Li4Cr3NiO8 (R-3m)

This crystal was derived from Li4Fe3NiO8 (R-3m) by replacing Fe by Cr.

Method
The geometry is from PBEsol (VASP, 520 eV cutoff) under symmetry constraints. Values from the machine-learned potential PET-OMat-S follow a separate relaxation.

Computing times, on virtual CPUs of a shared server
Method | k-points | One run
PBEsol (VASP) | 6×6×6 | 3 min on 4 CPUs
PET-OMat-S | n/a | under 1 s on 1 CPU
One run is the wall time to compute the 16-atom cell from scratch, at fixed geometry with those k-points, plus any analysis of its bands, orbitals and charges, which differs between methods.

The density of states is a broadened average over interpolated bands, and can be 20% or more from the value at the Fermi level itself. The orbitals' densities at the program's own Fermi level add up to more than the PBEsol density of states. Two such values in three are over 10% too low, and some by half. PBEsol often misses the gap of magnetic compounds like this one. Bulk Li4Cr3NiO8 was computed with parallel spins. At its relaxed geometry under PBEsol, the lower of two antiparallel starts ends about 45 meV per magnetic atom lower, so the moment, gap and stability given are not the ground state's.

Structure
The crystal is trigonal (R-3m). Its primitive cell in POSCAR format:
Li4Cr3NiO8
1.0
-2.8846 -1.6654 4.7395
2.8846 -1.6654 4.7395
0 3.3309 4.7395
Li O Cr Ni
4 8 3 1
Direct
0.5 0.5 0.5
0.5 0 0
0 0 0.5
0 0.5 0
0.742 0.742 0.742
0.732 0.2474 0.2474
0.2474 0.2474 0.732
0.258 0.258 0.258
0.2474 0.732 0.2474
0.268 0.7526 0.7526
0.7526 0.7526 0.268
0.7526 0.268 0.7526
0 0.5 0.5
0.5 0.5 0
0.5 0 0.5
0 0 0

Properties
Property | PBEsol | PET-OMat-S
Formation energy (eV/atom) | −1.943 | n/a
Spin moment per atom (μB) | 0.63 | n/a
Volume per atom (Å³) | 8.54 | 9.05
Bulk modulus (GPa) | n/a | 122
Density of states within 0.4 eV of E_F (states/eV per atom) | 0.31 | n/a

It has no band gap in PBEsol, and the states at the Fermi level are mainly Cr d and O p. In ABINIT, PBEsol converged to another spin state.

Stability
At 0 K, PET-OMat-S finds no imaginary vibration at the zone centre.